Relaxed structures from a DFT study of interstitial Ti in Si2ON2 (Cmc21)

They can include metastable forms and reference structures, such as a clean host or a free molecule. Learned potentials proposed many of the starting structures, and made any amorphous part.

A periodic cell (N64O32Si64Ti, atomic moments summing to 1.6 μB), relaxed in r2SCAN:
161
Lattice="-8.8846 0 9.712 8.8846 0 9.712 -8.8846 11.0019 0" pbc="T T T"
N -6.38 7.581 0.758
Si -2.876 1.928 2.433
Si -1.618 4.685 2.429
Si -5.99 7.428 2.426
Si -7.309 10.177 2.428
O -4.417 7.096 2.659
O -8.885 9.856 2.665
N -1.941 0.691 3.178
N 1.94 0.692 3.178
N -2.499 3.433 3.201
N -6.927 6.195 3.184
N -6.371 8.943 3.176
Si -1.574 0.833 4.857
Si 1.574 0.834 4.857
Si -6.021 3.584 4.852
Si -2.876 3.583 4.873
Si -7.309 6.348 4.854
Si -1.573 6.337 4.874
Si -11.765 9.09 4.853
Si -6.004 9.09 4.853
O 0 1.164 5.094
O -4.449 3.912 5.11
O -8.885 6.669 5.087
O -4.433 9.418 5.095
N -6.392 2.079 5.618
N -2.503 2.072 5.616
N 2.502 2.073 5.615
N -6.954 4.823 5.602
N -1.945 4.823 5.619
N -6.375 7.582 5.602
N -2.503 7.574 5.619
N -10.837 10.329 5.606
N -6.932 10.33 5.605
Si -6.021 1.935 7.289
Si -2.869 1.928 7.291
Si 2.868 1.929 7.291
Si -7.299 4.708 7.277
Si -1.572 4.686 7.292
Si 1.571 4.687 7.291
Si -11.739 7.432 7.288
Si -6.03 7.432 7.288
Si -2.886 7.431 7.291
Si -10.462 10.179 7.282
Si -7.307 10.18 7.282
Si -1.574 10.174 7.288
O -4.448 1.63 7.54
O 4.448 1.631 7.539
O -0.001 4.367 7.537
O -4.454 7.097 7.531
O -8.885 9.899 7.488
O -8.885 4.268 7.554
N -6.947 0.692 8.039
N -1.955 0.686 8.042
N 1.955 0.686 8.042
N -2.485 3.437 8.043
N 2.484 3.437 8.043
N -10.779 6.21 8.005
N -6.99 6.21 8.005
N -1.949 6.194 8.045
N 1.948 6.194 8.045
N -11.389 8.946 8.035
N -6.38 8.947 8.035
N -2.514 8.945 8.044
N -6.405 3.447 8.061
O -8.883 7.643 9.484
Si -10.11 6.487 9.627
Si -7.656 6.486 9.627
Si -7.301 0.844 9.711
Si -1.571 0.824 9.713
Si 1.571 0.824 9.712
Si 7.299 0.844 9.711
Si -5.951 3.615 9.719
Si -2.827 3.586 9.718
Si 2.826 3.587 9.718
Si 5.95 3.614 9.719
Si -1.569 6.35 9.716
Si 1.568 6.35 9.716
Si -11.714 9.047 9.725
Si -6.055 9.048 9.724
Si -14.876 9.087 9.717
Si -2.893 9.087 9.717
Ti -8.885 4.133 9.818
O 0 1.166 9.944
O -8.885 1.276 9.941
O -4.395 3.933 9.968
O 4.394 3.933 9.968
O 0 6.696 9.951
O -13.3 9.377 9.977
O -4.469 9.378 9.978
N -6.371 2.091 10.463
N -2.487 2.074 10.47
N 2.487 2.074 10.47
N 6.369 2.089 10.463
N -10.85 4.822 10.466
N -6.921 4.824 10.465
N -1.908 4.83 10.468
N 1.907 4.83 10.468
N -11.317 7.537 10.461
N -6.451 7.538 10.461
N -2.505 7.58 10.47
N -15.83 10.335 10.461
N -10.822 10.325 10.472
N -6.948 10.325 10.472
N -1.94 10.334 10.461
Si -6.01 1.929 12.144
Si -2.862 1.927 12.14
Si 2.862 1.927 12.14
Si -7.267 4.686 12.141
Si -1.569 4.688 12.148
Si 1.568 4.688 12.148
Si -11.723 7.416 12.108
Si -6.047 7.416 12.109
Si -2.895 7.428 12.139
Si -10.456 10.175 12.142
Si -7.314 10.175 12.142
Si -1.576 10.177 12.141
O -8.885 4.284 12.179
O -4.439 1.609 12.382
O 4.438 1.609 12.384
O 0 4.368 12.42
O -4.468 7.096 12.373
O -8.885 9.869 12.414
N -1.949 0.685 12.903
N 1.948 0.686 12.902
N -6.386 3.434 12.912
N -2.497 3.44 12.892
N 2.497 3.441 12.892
N -10.799 6.183 12.908
N -6.971 6.184 12.908
N -1.958 6.194 12.896
N -11.372 8.925 12.893
N -6.397 8.926 12.893
N -2.514 8.943 12.888
Si -1.571 0.83 14.573
Si 1.571 0.83 14.573
Si -6.008 3.584 14.584
Si -2.863 3.584 14.564
Si -7.312 6.337 14.586
Si -1.575 6.348 14.567
Si -11.749 9.079 14.562
Si -6.02 9.08 14.562
O 0 1.161 14.819
O -4.435 3.912 14.822
O -8.885 6.654 14.839
O -4.452 9.418 14.807
N -2.493 2.079 15.33
N -6.94 4.823 15.331
N -1.931 4.823 15.314
N -6.381 7.574 15.331
N -2.51 7.581 15.315
N -10.824 10.321 15.327
N -6.945 10.322 15.327
Si -2.864 1.934 17.001
Si -1.586 4.708 16.989
Si -5.999 7.431 17.003
Si -7.311 10.175 17
O -4.431 7.097 17.243
O -8.885 9.855 17.256
N -1.939 0.692 17.751
N -2.479 3.446 17.773
N -6.37 8.945 17.756

A periodic cell (N64O32Si64Ti, charge -2), relaxed in r2SCAN:
161
Lattice="-8.8846 0 9.712 8.8846 0 9.712 -8.8846 11.0019 0" pbc="T T T"
N -6.39 7.602 0.753
Si -1.613 4.648 2.445
Si -6.009 7.427 2.426
Si -7.3 10.156 2.425
O -8.835 9.697 2.618
Ti -3.289 1.707 2.746
O -4.442 7.067 2.673
N 1.912 0.679 3.186
N -2.571 3.539 3.224
N -6.963 6.212 3.175
N -6.327 8.951 3.18
N -1.781 0.542 3.254
O -4.733 1.636 3.828
Si -11.728 9.061 4.845
Si -1.518 0.778 4.886
Si 1.583 0.826 4.872
Si -5.965 3.562 4.853
Si -2.877 3.585 4.87
Si -7.307 6.324 4.852
Si -1.559 6.312 4.85
Si -6.002 9.08 4.862
O -8.886 6.644 5.102
O -4.431 9.394 5.126
O 0.035 1.132 5.214
O -4.429 3.929 5.279
N -2.444 2.057 5.614
N 2.501 2.081 5.598
N -6.92 4.831 5.606
N -1.922 4.82 5.628
N -2.499 7.547 5.603
N -6.394 7.577 5.611
N -10.811 10.273 5.648
N -6.919 10.32 5.62
N -6.523 2.133 5.663
Si -6.052 1.947 7.28
Si -2.886 1.903 7.259
Si 2.871 1.935 7.278
Si -7.307 4.678 7.268
Si -1.57 4.655 7.287
Si 1.578 4.684 7.282
Si -11.753 7.396 7.275
Si -6.021 7.428 7.284
Si -2.872 7.396 7.275
Si -10.459 10.143 7.306
Si -1.556 10.147 7.268
Si -7.309 10.194 7.296
O 4.45 1.603 7.389
O -4.471 1.611 7.489
O -8.881 4.345 7.518
O 0.008 4.356 7.543
O -4.449 7.084 7.515
O -8.878 9.848 7.556
N -2.003 0.643 8.041
N -6.955 0.693 8.05
N 1.926 0.71 8.034
N -2.494 3.404 8.04
N 2.498 3.446 8.024
N -10.847 6.149 8.032
N -6.957 6.193 8.038
N -1.954 6.158 8.045
N 1.942 6.205 8.026
N -11.375 8.891 8.049
N -6.379 8.943 8.036
N -2.479 8.9 8.024
N -6.389 3.452 8.06
Si -7.326 0.846 9.718
Si -1.621 0.784 9.704
Si 7.312 0.799 9.704
Si 1.55 0.87 9.724
Si 5.968 3.535 9.711
Si -6.016 3.591 9.723
Si -2.869 3.552 9.709
Si 2.808 3.581 9.723
Si -10.492 6.275 9.711
Si -7.343 6.326 9.709
Si -1.554 6.292 9.71
Si 1.584 6.355 9.705
Si -11.767 9.038 9.712
Si -2.827 9.019 9.705
Si -14.904 9.1 9.702
Si -6.019 9.071 9.713
O -0.054 1.047 9.92
O 4.398 3.915 9.883
O -8.921 6.616 9.945
O 0.007 6.659 9.932
O -13.33 9.401 9.946
O -8.897 1.19 9.965
O -4.437 3.903 9.969
O -4.421 9.153 9.961
N 6.253 1.981 10.38
N -1.845 10.239 10.422
Si 4.624 0.892 10.495
N -2.532 2.034 10.464
N -6.391 2.079 10.475
N 2.229 2.199 10.526
N -10.853 4.769 10.466
N -6.944 4.828 10.474
N -1.916 4.777 10.459
N 1.954 4.877 10.468
N -11.409 7.529 10.463
N -2.461 7.517 10.475
N -6.458 7.578 10.474
N -15.814 10.344 10.465
N -10.866 10.283 10.47
N -6.918 10.338 10.454
Si -6.036 1.924 12.149
Si -2.884 1.897 12.139
Si -1.554 4.64 12.136
Si -7.336 4.678 12.143
Si 1.595 4.674 12.14
Si -11.753 7.404 12.145
Si -6.034 7.433 12.131
Si -2.873 7.383 12.133
Si -10.461 10.147 12.131
Si -1.526 10.116 12.137
Si -7.316 10.209 12.128
Si 3.061 1.922 12.193
O -4.462 1.589 12.398
O -8.901 4.345 12.37
O 0.016 4.339 12.387
O -4.458 7.078 12.352
O -8.889 9.812 12.351
N -1.957 0.654 12.884
N 1.89 0.715 12.852
N -6.396 3.441 12.893
N -2.492 3.404 12.884
N 2.552 3.489 12.894
N -1.956 6.138 12.895
N -10.777 6.213 12.881
N -6.952 6.189 12.896
N -11.403 8.923 12.89
N -6.387 8.948 12.883
N -2.472 8.873 12.889
Si 1.585 0.852 14.532
Si -5.997 9.103 14.549
Si -1.568 0.8 14.554
Si -6.012 3.585 14.564
Si -2.86 3.555 14.558
Si -7.309 6.343 14.568
Si -1.569 6.303 14.562
Si -11.752 9.057 14.566
O -0.005 1.097 14.797
O -4.432 3.901 14.789
O -8.877 6.666 14.833
O -4.418 9.379 14.797
N -2.476 2.051 15.304
N -6.932 4.833 15.32
N -1.932 4.793 15.313
N -2.501 7.539 15.316
N -6.381 7.59 15.31
N -10.824 10.292 15.309
N -6.9 10.349 15.316
Si -2.851 1.9 16.98
Si -1.575 4.643 16.99
Si -6.014 7.44 16.982
Si -7.298 10.193 16.978
O -4.447 7.094 17.229
O -8.864 9.822 17.206
N -1.909 0.657 17.719
N -2.501 3.412 17.736
N -6.375 8.95 17.74

A periodic cell (N64O32Si64Ti, charge -3, atomic moments summing to 0.8 μB), relaxed in r2SCAN:
161
Lattice="-8.8846 0 9.712 8.8846 0 9.712 -8.8846 11.0019 0" pbc="T T T"
N -6.382 7.588 0.746
Si -1.615 4.658 2.445
Si -6.012 7.418 2.423
Si -7.31 10.147 2.426
O -8.852 9.72 2.621
Ti -3.34 1.731 2.739
O -4.437 7.078 2.668
N 1.916 0.669 3.187
N -2.567 3.571 3.24
N -6.972 6.214 3.158
N -6.338 8.941 3.177
N -1.815 0.557 3.259
O -4.827 2.007 3.956
Si -5.799 3.392 4.752
Si -11.726 9.072 4.844
Si -1.532 0.798 4.879
Si 1.579 0.813 4.872
Si -2.856 3.606 4.878
Si -7.274 6.253 4.851
Si -1.543 6.323 4.854
Si -6.012 9.056 4.859
Si -2.874 9.059 4.857
O -8.861 6.603 5.1
O -4.442 9.383 5.12
O 0.032 1.125 5.204
O -4.378 4.015 5.349
N -2.427 2.076 5.632
N 2.499 2.067 5.598
N -6.86 4.764 5.568
N -1.869 4.83 5.635
N -6.389 7.551 5.601
N -2.492 7.554 5.606
N -6.929 10.301 5.614
N -6.557 2.107 5.698
N -10.824 10.291 5.65
Si -7.278 4.643 7.212
Si -6.056 1.934 7.289
Si -2.885 1.919 7.264
Si 2.879 1.919 7.28
Si -1.556 4.665 7.296
Si 1.586 4.671 7.289
Si -11.738 7.402 7.273
Si -6.021 7.405 7.274
Si -2.87 7.405 7.277
Si -10.466 10.157 7.304
Si -7.315 10.178 7.29
Si -1.56 10.161 7.276
O 4.456 1.588 7.371
O -4.467 1.616 7.494
O -8.867 4.343 7.487
O -4.444 7.091 7.518
O -8.888 9.846 7.549
O 0.017 4.355 7.575
N -2.01 0.651 8.047
N 1.922 0.695 8.021
N -2.489 3.418 8.047
N 2.512 3.433 8.02
N -10.828 6.16 8.028
N -6.943 6.162 8.023
N -1.947 6.172 8.047
N 1.952 6.199 8.017
N -11.376 8.9 8.05
N -6.394 8.922 8.029
N -2.483 8.911 8.025
N -6.935 0.664 8.062
N -6.396 3.431 8.071
Si -7.316 0.826 9.722
Si -1.624 0.79 9.707
Si 7.31 0.829 9.716
Si 1.554 0.858 9.714
Si 5.98 3.539 9.718
Si -6.022 3.578 9.723
Si -2.873 3.563 9.71
Si 2.814 3.566 9.729
Si -10.483 6.287 9.709
Si -7.336 6.308 9.691
Si -1.557 6.31 9.712
Si 1.584 6.348 9.694
Si -11.764 9.046 9.713
Si -2.832 9.039 9.706
Si -14.9 9.087 9.703
Si -6.027 9.06 9.706
O -0.056 1.026 9.904
O 4.402 3.93 9.886
O -8.91 6.62 9.934
O 0.009 6.67 9.924
O -4.431 9.147 9.945
O -13.329 9.4 9.942
O -8.878 1.158 9.965
O -4.443 3.896 9.974
N 6.336 2.034 10.39
N 1.936 4.87 10.446
N -1.855 10.256 10.421
N -2.525 2.047 10.469
N -6.384 2.064 10.479
N 2.181 2.2 10.518
N -10.858 4.798 10.467
N -6.945 4.817 10.474
N -1.941 4.8 10.46
N -11.396 7.545 10.464
N -2.459 7.536 10.477
N -6.455 7.562 10.465
N -15.808 10.325 10.471
N -10.876 10.295 10.478
N -6.933 10.322 10.454
Si 4.537 0.873 10.559
Si -2.886 1.906 12.143
Si -7.335 4.672 12.141
Si -1.582 4.659 12.135
Si 1.564 4.685 12.12
Si -11.746 7.412 12.146
Si -6.037 7.426 12.124
Si -2.876 7.4 12.134
Si -1.548 10.143 12.136
Si -10.461 10.158 12.136
Si -7.309 10.212 12.136
Si -6.037 1.914 12.152
Si 3.022 1.928 12.188
O -4.459 7.083 12.347
O -4.461 1.585 12.4
O -8.9 4.354 12.367
O -0.017 4.364 12.363
O -8.89 9.824 12.353
N 2.487 3.5 12.846
N -1.958 0.665 12.889
N 1.894 0.701 12.893
N -6.4 3.431 12.895
N -2.513 3.419 12.884
N -10.761 6.233 12.883
N -6.942 6.177 12.898
N -1.967 6.155 12.899
N -11.404 8.934 12.893
N -6.397 8.934 12.884
N -2.475 8.883 12.89
Si -6 9.09 14.548
Si -1.583 0.805 14.562
Si 1.568 0.835 14.562
Si -6.021 3.572 14.567
Si -2.869 3.566 14.563
Si -7.302 6.335 14.569
Si -1.551 6.309 14.562
O -0.022 1.076 14.821
O -4.444 3.902 14.793
O -8.861 6.695 14.829
O -4.421 9.38 14.796
N -2.48 2.063 15.306
N -6.945 4.819 15.32
N -1.944 4.805 15.311
N -6.359 7.571 15.306
N -2.477 7.554 15.318
N -10.843 10.3 15.318
N -6.918 10.316 15.322
Si -2.849 1.913 16.989
Si -1.562 4.648 16.985
Si -6.001 7.429 16.979
Si -7.3 10.175 16.986
O -4.431 7.092 17.224
O -8.87 9.817 17.213
N -1.9 0.672 17.723
N -2.51 3.434 17.728
N -6.374 8.933 17.742

A periodic cell (N64O32Si64Ti, charge -1, atomic moments summing to 2.1 μB), relaxed in r2SCAN:
161
Lattice="-8.8846 0 9.712 8.8846 0 9.712 -8.8846 11.0019 0" pbc="T T T"
N -6.391 7.566 0.751
Si -2.87 1.913 2.425
Si -1.574 4.661 2.425
Si -5.998 7.429 2.418
Si -7.305 10.18 2.427
O -4.432 7.092 2.675
O -8.881 9.801 2.711
N -1.93 0.678 3.163
N 1.922 0.699 3.157
N -2.499 3.421 3.183
N -6.922 6.182 3.172
N -6.36 8.941 3.168
Si 1.559 0.834 4.85
Si -7.295 6.319 4.834
Si -1.557 0.816 4.854
Si -6.014 3.575 4.854
Si -2.872 3.552 4.861
Si -1.572 6.311 4.86
Si -11.757 9.111 4.861
Si -6.005 9.131 4.855
O -0.002 1.257 5.042
O -8.898 6.702 5.017
O -4.444 3.907 5.099
O -4.429 9.389 5.116
Ti -8.844 9.012 5.52
N -2.519 2.037 5.602
N -6.382 2.074 5.622
N 2.511 2.058 5.604
N -6.947 4.828 5.606
N -1.941 4.797 5.607
N -6.487 7.626 5.615
N -2.499 7.551 5.613
N -10.753 10.292 5.567
N -6.988 10.323 5.56
Si -5.99 1.922 7.291
Si -2.832 1.858 7.29
Si 2.825 1.871 7.292
Si -7.309 4.678 7.289
Si -1.582 4.653 7.284
Si 1.579 4.663 7.284
Si -2.9 7.413 7.28
Si -11.715 7.467 7.303
Si -6.072 7.487 7.301
Si -1.575 10.166 7.293
Si -10.073 10.081 7.443
O -4.426 1.576 7.539
O 4.417 1.576 7.54
O -8.884 4.339 7.517
O -0.001 4.369 7.53
O -4.486 7.133 7.484
Si -7.7 10.099 7.464
N -6.936 0.687 8.041
N -1.857 0.667 8.024
N 1.849 0.685 8.033
N -6.371 3.441 8.035
N -2.491 3.402 8.029
N 2.494 3.417 8.032
N -10.825 6.176 8.037
N -6.954 6.192 8.038
N -1.984 6.162 8.036
N 1.968 6.175 8.035
N -2.497 8.917 8.037
N -11.333 8.947 8.057
N -6.434 8.966 8.065
O -8.893 10.005 8.716
Si -7.313 0.832 9.712
Si -1.517 0.796 9.706
Si 1.518 0.816 9.715
Si 7.309 0.821 9.713
Si -2.861 3.545 9.701
Si -11.765 3.574 9.711
Si -6.002 3.586 9.71
Si 2.862 3.559 9.704
Si -10.46 6.328 9.714
Si -7.314 6.341 9.716
Si -1.582 6.311 9.701
Si 1.574 6.323 9.702
Si -14.898 9.076 9.708
Si -11.74 9.089 9.71
Si -6.028 9.102 9.716
Si -2.87 9.065 9.709
O -0.005 6.643 9.931
O -8.887 1.153 9.954
O -4.43 3.903 9.953
O 4.434 3.904 9.953
O -8.888 6.629 9.973
O -13.33 9.381 9.95
O -4.436 9.383 9.955
O -0.003 1.256 10.123
N -2.505 2.042 10.453
N -6.385 2.075 10.458
N 2.501 2.06 10.46
N 6.378 2.061 10.461
N -10.836 4.811 10.465
N -6.928 4.826 10.465
N -1.937 4.799 10.456
N 1.941 4.814 10.459
N -11.377 7.567 10.476
N -6.402 7.583 10.479
N -2.502 7.553 10.463
N -15.835 10.317 10.462
N -10.898 10.345 10.518
N -1.929 10.303 10.462
N -6.87 10.362 10.52
Si -6.016 1.927 12.133
Si -2.868 1.903 12.123
Si 2.867 1.917 12.129
Si -7.31 4.672 12.137
Si -1.577 4.654 12.127
Si 1.578 4.668 12.13
Si -11.74 7.419 12.144
Si -6.033 7.431 12.146
Si -2.892 7.416 12.131
Si -10.463 10.177 12.15
Si -1.577 10.165 12.14
Si -7.306 10.19 12.153
O -4.446 1.594 12.382
O 4.441 1.595 12.387
O -8.883 4.338 12.372
O 0.001 4.37 12.391
O -4.46 7.093 12.387
O -8.883 9.865 12.389
N -1.951 0.679 12.917
N 1.944 0.694 12.918
N -6.38 3.437 12.894
N -2.492 3.414 12.891
N 2.497 3.432 12.894
N -10.822 6.169 12.898
N -6.952 6.182 12.898
N -1.975 6.163 12.882
N -11.37 8.921 12.91
N -6.394 8.935 12.912
N -2.516 8.923 12.884
Si -1.611 6.305 14.546
Si -1.576 0.822 14.582
Si 1.57 0.834 14.584
Si -6.011 3.567 14.573
Si -2.871 3.56 14.562
Si -7.312 6.324 14.573
Si -11.742 9.064 14.575
Si -6.019 9.08 14.578
O -0.004 1.157 14.834
O -4.436 3.909 14.808
O -8.885 6.643 14.824
O -4.446 9.408 14.827
N -2.514 2.057 15.332
N -6.937 4.813 15.322
N -1.935 4.806 15.317
N -6.383 7.565 15.326
N -2.453 7.588 15.323
N -10.821 10.308 15.332
N -6.946 10.321 15.333
Si -2.9 1.91 17.003
Si -1.576 4.665 17
Si -5.994 7.424 16.995
Si -7.313 10.177 17.005
O -4.415 7.126 17.222
O -8.886 9.856 17.259
N -2.51 3.425 17.748
N -6.388 8.93 17.749
N -1.959 0.674 17.756

A periodic cell (N64O32Si64Ti, charge +1, atomic moments summing to 2.3 μB), relaxed in r2SCAN:
161
Lattice="-8.8846 0 9.712 8.8846 0 9.712 -8.8846 11.0019 0" pbc="T T T"
N -6.387 7.566 0.755
Si -2.85 1.927 2.444
Si -6.025 7.423 2.429
Si -7.312 10.172 2.436
Si -1.619 4.712 2.473
O -4.453 7.1 2.675
O -8.885 9.85 2.661
N -1.934 0.685 3.192
N 1.936 0.682 3.191
N -2.502 3.444 3.201
N -6.949 6.184 3.183
N -6.389 8.934 3.185
Si -1.568 0.831 4.87
Si 1.57 0.829 4.869
Si -6.015 3.581 4.851
Si -2.876 3.584 4.881
Si -7.315 6.332 4.855
Si -1.578 6.342 4.875
Si -11.752 9.082 4.859
Si -6.017 9.081 4.859
O 0.001 1.161 5.115
O -4.446 3.909 5.114
O -8.884 6.658 5.111
O -4.447 9.411 5.105
N -6.382 2.068 5.603
N -2.499 2.072 5.618
N 2.501 2.07 5.617
N -6.945 4.819 5.606
N -1.941 4.826 5.618
N -6.384 7.568 5.61
N -2.503 7.581 5.617
N -10.824 10.321 5.614
N -6.946 10.319 5.614
Si -5.997 1.921 7.265
Si -2.86 1.922 7.293
Si 2.861 1.921 7.293
Si -7.311 4.672 7.272
Si -1.57 4.676 7.293
Si 1.569 4.674 7.293
Si -11.755 7.425 7.281
Si -6.014 7.423 7.281
Si -2.875 7.42 7.288
Si -10.454 10.173 7.288
Si -7.316 10.171 7.288
Si -1.576 10.165 7.271
O -4.434 1.599 7.534
O 4.435 1.598 7.535
O -8.885 4.322 7.525
O -0.001 4.346 7.537
O -4.446 7.09 7.536
O -8.885 9.839 7.534
N -6.911 0.671 8.023
N -1.935 0.681 8.042
N 1.936 0.679 8.042
N -6.377 3.432 8.029
N -2.505 3.438 8.043
N 2.505 3.436 8.043
N -10.82 6.181 8.039
N -6.948 6.179 8.039
N -1.942 6.186 8.043
N 1.944 6.183 8.042
N -11.382 8.93 8.04
N -6.388 8.928 8.04
N -2.499 8.931 8.037
Si -7.273 0.783 9.681
Si -1.57 0.828 9.715
Si 1.57 0.825 9.715
Si 7.28 0.784 9.681
Si -11.758 3.581 9.696
Si -6.011 3.577 9.697
Si -2.87 3.579 9.717
Si 2.87 3.577 9.716
Si -1.57 6.327 9.715
Si 1.571 6.325 9.714
Si -10.452 6.355 9.705
Si -7.318 6.35 9.705
Si -14.896 9.065 9.708
Si -11.758 9.084 9.71
Si -6.011 9.081 9.71
Si -2.873 9.067 9.709
O -8.881 1.146 9.854
O 0.001 1.155 9.969
O -4.454 3.901 9.975
O 4.453 3.895 9.975
O -8.884 6.687 9.966
O 0.001 6.651 9.963
O -13.33 9.407 9.959
O -4.44 9.406 9.96
Ti -8.902 3.291 10.426
N -6.452 2.081 10.477
N -2.506 2.067 10.464
N 2.507 2.064 10.463
N 6.469 2.09 10.48
N -10.771 4.804 10.463
N -7.006 4.795 10.461
N -1.948 4.819 10.47
N 1.947 4.817 10.47
N -11.4 7.564 10.467
N -6.368 7.559 10.466
N -2.496 7.569 10.468
N -15.825 10.31 10.469
N -10.827 10.317 10.467
N -6.944 10.314 10.467
N -1.945 10.313 10.469
Si -2.875 1.926 12.137
Si 2.878 1.924 12.135
Si -1.57 4.673 12.142
Si 1.571 4.671 12.142
Si -11.774 7.444 12.143
Si -5.996 7.441 12.142
Si -2.859 7.424 12.142
Si -10.457 10.179 12.141
Si -7.312 10.177 12.14
Si -1.573 10.174 12.149
Si -6.03 1.924 12.155
Si -7.269 4.707 12.183
O -4.456 1.606 12.361
O 4.46 1.606 12.354
O 0 4.341 12.386
O -8.887 4.437 12.361
O -4.431 7.1 12.387
O -8.885 9.854 12.391
N -1.948 0.688 12.891
N 1.952 0.685 12.89
N -6.384 3.441 12.911
N -2.507 3.436 12.891
N 2.508 3.434 12.891
N -10.855 6.208 12.913
N -6.915 6.203 12.911
N -1.934 6.186 12.896
N -11.394 8.944 12.893
N -6.377 8.941 12.892
N -2.497 8.936 12.896
Si -1.571 0.831 14.561
Si 1.572 0.829 14.56
Si -6.01 3.582 14.591
Si -2.87 3.583 14.563
Si -7.306 6.34 14.586
Si -1.569 6.334 14.567
Si -11.762 9.088 14.567
Si -6.007 9.085 14.566
O 0.001 1.156 14.808
O -4.44 3.909 14.823
O -8.884 6.658 14.805
O -4.438 9.411 14.816
N -2.5 2.07 15.315
N -6.945 4.822 15.329
N -1.941 4.822 15.318
N -6.38 7.578 15.327
N -2.5 7.571 15.322
N -10.828 10.322 15.316
N -6.943 10.319 15.315
Si -2.887 1.923 16.978
Si -1.574 4.675 16.984
Si -6.009 7.418 16.999
Si -7.308 10.163 16.982
O -4.438 7.09 17.247
O -8.885 9.868 17.242
N -1.972 0.674 17.736
N -2.509 3.435 17.74
N -6.386 8.929 17.749

A periodic cell (N64O32Si64Ti, charge +3, atomic moments summing to 0.9 μB), relaxed in r2SCAN:
161
Lattice="-8.8846 0 9.712 8.8846 0 9.712 -8.8846 11.0019 0" pbc="T T T"
N -2.378 2.144 0.772
N -6.388 7.571 0.765
Si -1.634 4.683 2.447
Si -6.009 7.416 2.438
Si -7.316 10.168 2.449
Si -2.857 1.924 2.454
O -4.433 7.074 2.684
O -8.885 9.844 2.68
N -1.918 0.696 3.183
N 1.918 0.696 3.183
N -2.511 3.446 3.198
N -6.937 6.178 3.199
N -6.368 8.94 3.18
Si -1.569 0.832 4.874
Si 1.569 0.832 4.874
Si -6.041 3.578 4.856
Si -2.902 3.59 4.89
Si -7.324 6.338 4.863
Si -1.573 6.337 4.873
Si -11.761 9.083 4.859
Si -6.008 9.083 4.859
O 0 1.178 5.114
O -4.473 3.932 5.118
O -8.884 6.693 5.124
O -4.44 9.415 5.109
N -6.383 2.061 5.603
N -2.52 2.07 5.609
N 2.52 2.07 5.609
N -7.023 4.794 5.63
N -1.945 4.822 5.608
N -6.371 7.562 5.607
N -2.508 7.569 5.608
N -10.822 10.318 5.609
N -6.947 10.317 5.609
Si -5.99 1.903 7.255
Si -2.858 1.919 7.292
Si 2.857 1.919 7.293
Si -7.306 4.674 7.307
Si -1.568 4.676 7.287
Si 1.568 4.676 7.287
Si -11.775 7.436 7.272
Si -5.995 7.436 7.272
Si -2.868 7.416 7.288
Si -10.451 10.167 7.285
Si -7.318 10.167 7.285
Si -1.572 10.158 7.272
O 0 4.337 7.518
O -4.438 7.081 7.545
O -8.885 9.822 7.537
O -4.434 1.598 7.555
O 4.434 1.598 7.555
O -8.885 4.283 7.863
N -6.93 0.68 8.029
N -1.932 0.678 8.036
N 1.932 0.678 8.036
N -6.378 3.417 8.036
N -2.504 3.438 8.037
N 2.504 3.438 8.037
N -10.821 6.19 8.028
N -6.948 6.19 8.029
N -1.935 6.184 8.041
N 1.935 6.184 8.041
N -11.397 8.932 8.04
N -6.373 8.932 8.041
N -2.495 8.93 8.04
Si -7.263 0.807 9.682
Si -1.566 0.82 9.711
Si 1.567 0.82 9.711
Si 7.262 0.807 9.682
Si -5.938 3.58 9.675
Si -2.826 3.582 9.716
Si 2.827 3.582 9.716
Si 5.938 3.58 9.675
Si -1.563 6.336 9.715
Si 1.562 6.336 9.715
Si -10.462 6.383 9.684
Si -7.307 6.383 9.684
Si -14.912 9.068 9.712
Si -11.78 9.093 9.708
Si -5.99 9.093 9.708
Si -2.858 9.068 9.713
O -8.885 1.388 9.875
O 0 1.142 9.973
O -4.418 3.924 9.994
O 4.418 3.925 9.994
O -8.884 6.618 9.973
O 0 6.684 9.963
O -13.349 9.421 9.974
O -4.421 9.421 9.974
Ti -8.884 3.438 10.093
N -10.723 4.755 10.4
N -7.046 4.755 10.401
N -6.508 2.145 10.483
N -2.494 2.067 10.459
N 2.495 2.067 10.458
N -1.925 4.826 10.472
N 1.925 4.826 10.472
N -11.409 7.557 10.463
N -6.361 7.557 10.464
N -2.498 7.57 10.477
N -15.865 10.333 10.465
N -10.835 10.311 10.464
N -6.935 10.311 10.464
N -1.904 10.333 10.465
Si -2.864 1.924 12.129
Si 2.865 1.924 12.129
O -8.884 4.192 12.066
Si -1.565 4.675 12.147
Si 1.565 4.675 12.147
Si -11.76 7.438 12.146
Si -6.01 7.438 12.147
Si -2.875 7.415 12.15
Si -10.456 10.175 12.135
Si -7.314 10.175 12.135
Si -6.027 1.923 12.166
Si -7.25 4.683 12.159
Si -1.57 10.168 12.162
O -4.458 1.605 12.312
O 4.458 1.606 12.312
O 0 4.346 12.413
O -4.452 7.074 12.397
O -8.885 9.852 12.384
N -1.958 0.678 12.891
N 1.958 0.679 12.891
N -6.372 3.446 12.91
N -2.502 3.432 12.894
N 2.502 3.433 12.894
N -10.786 6.186 12.878
N -6.982 6.186 12.878
N -1.947 6.178 12.911
N -11.38 8.931 12.895
N -6.389 8.932 12.895
N -2.517 8.939 12.892
Si -1.567 0.823 14.556
Si 1.567 0.823 14.556
Si -5.982 3.59 14.602
Si -2.843 3.578 14.568
Si -7.31 6.337 14.586
Si -1.56 6.338 14.575
Si -11.758 9.083 14.568
Si -6.011 9.084 14.568
O 0 1.163 14.811
O -4.412 3.931 14.83
O -8.884 6.651 14.804
O -4.444 9.415 14.821
N -2.501 2.061 15.316
N -6.939 4.821 15.32
N -1.861 4.793 15.342
N -6.376 7.569 15.32
N -2.513 7.562 15.319
N -10.818 10.317 15.318
N -6.951 10.317 15.318
Si -2.895 1.903 16.967
Si -1.578 4.673 17.019
Si -6.017 7.416 17
Si -7.313 10.158 16.984
O -4.447 7.081 17.258
O -8.885 9.88 17.271
N -1.955 0.68 17.741
N -2.507 3.417 17.748
N -6.389 8.931 17.752
